Relaxed structures: LaAgMo2O8

In LaAgMo2O8, a fraction x of the Mo atoms was replaced by W. Every composition used one cell of 12 atoms with 2 of these sites, and the atoms and the lattice relaxed.

LaAgMoWO8 (I-4), relaxed in HSE06:
{"group": "I-4", "cell": {"a": 5.407, "c": 11.681}, "sites": [["Ag", "2a", 0, 0, 0], ["La", "2d", 0, 0.5, 0.75], ["Mo", "2c", 0, 0.5, 0.25], ["O", "8g", 0.133, 0.2354, 0.5867], ["O", "8g", 0.1483, 0.7331, 0.1699], ["W", "2b", 0, 0, 0.5]]}

LaAgMoWO8 (I-4), relaxed in r2SCAN+rVV10:
{"group": "I-4", "cell": {"a": 5.357, "c": 11.486}, "sites": [["Ag", "2a", 0, 0, 0], ["La", "2d", 0, 0.5, 0.75], ["Mo", "2c", 0, 0.5, 0.25], ["O", "8g", 0.145, 0.2341, 0.5877], ["O", "8g", 0.1513, 0.7351, 0.1665], ["W", "2b", 0, 0, 0.5]]}

LaAgW2O8 (I-4), relaxed in r2SCAN+rVV10:
{"group": "I-4", "cell": {"a": 5.368, "c": 11.47}, "sites": [["Ag", "2a", 0, 0, 0], ["La", "2d", 0, 0.5, 0.75], ["O", "8g", 0.1465, 0.2323, 0.5881], ["O", "8g", 0.1536, 0.7349, 0.1659], ["W", "2b", 0, 0, 0.5], ["W", "2c", 0, 0.5, 0.25]]}
